Computed properties of Mg2AgO6Cl (R3)

Mg2AgO6Cl was built from Mg2AgO6I (R3) by rearranging the Mg and I atoms into a pattern of space group R3, then replacing I by Cl.

How was it computed?
VASP relaxed the cell in r2SCAN, with PBE PAW potentials (O, Mg, Cl, Ag), a 520 eV cutoff, Gaussian smearing of 0.1 eV. A copy was also relaxed with PBEsol (VASP) and the machine-learned potential SevenNet-l3i5.

Computing times, on virtual CPUs of a shared AMD EPYC server
Method | k-points | One run
r2SCAN (VASP) | 7×7×7 | 5.8 min on 1 CPU
PBEsol (VASP) | 7×7×7 | 2.3 min on 1 CPU
SCAN (VASP) | 7×7×7 | 6.9 min on 1 CPU
HSE06 (VASP) | 4×4×4 | 8.6 min on 16 CPUs
HSE03 (VASP) | 4×4×4 | 6.3 min on 16 CPUs
SevenNet-l3i5 | n/a | under 1 s on 1 CPU
One run is the wall time to compute the 10-atom cell from scratch, at fixed geometry with those k-points, plus any analysis of its bands, orbitals and charges, which differs between methods.

A machine-learned potential finds that this structure, once disturbed, distorts and gains at least 218 meV per atom. Optical values are for the mean permittivity over polarisations, from direct transitions, broadened by 0.1 eV or more, and lack excitons, local fields and phonons. They have a k-mesh of their own (12×12×12), which can leave them a few per cent off. In tests on known crystals, the index and extinction at 193 nm were typically 0.1 off, and at times 0.6. The density of states is a broadened average over interpolated bands, and can be 20% or more from the value at the Fermi level itself.

What does the calculation predict?
Property | r2SCAN | PBEsol | SevenNet-l3i5
Formation energy (eV/atom) | −0.843 | −0.813 | −0.742
Volume per atom (Å³) | 12.81 | 12.58 | 15.96
Reflectance at 589 nm (%) | 14.7 | 14.4 | n/a
Refractive index at 589 nm | 1.47 | 1.49 | n/a
Extinction coefficient at 193 nm | 0.34 | 0.77 | n/a
Density of states at E_F (states/eV per atom) | 0.93 | 0.89 | n/a

It has no band gap in r2SCAN, and the states at the Fermi level are mainly O p and Ag d.

What is known of its stability?
At 0 K, SevenNet-l3i5 finds it unstable, with imaginary vibration at the zone centre (down to 60i cm⁻¹).

Where are the atoms?
The crystal is trigonal (R3). Its primitive cell in extended XYZ format, in Å:
10
Lattice="2.6587 1.535 5.2316 -2.6587 1.535 5.2316 0 -3.0699 5.2316" pbc="T T T"
O -0.73 -1.864 8.441
O -1.249 1.565 8.441
O 1.979 0.299 8.441
O 0.935 -1.331 6.091
O -1.62 -0.144 6.091
O 0.685 1.475 6.091
Mg 0 0 12.136
Mg 0 0 7.167
Cl 0 0 3.784
Ag 0 0 0.451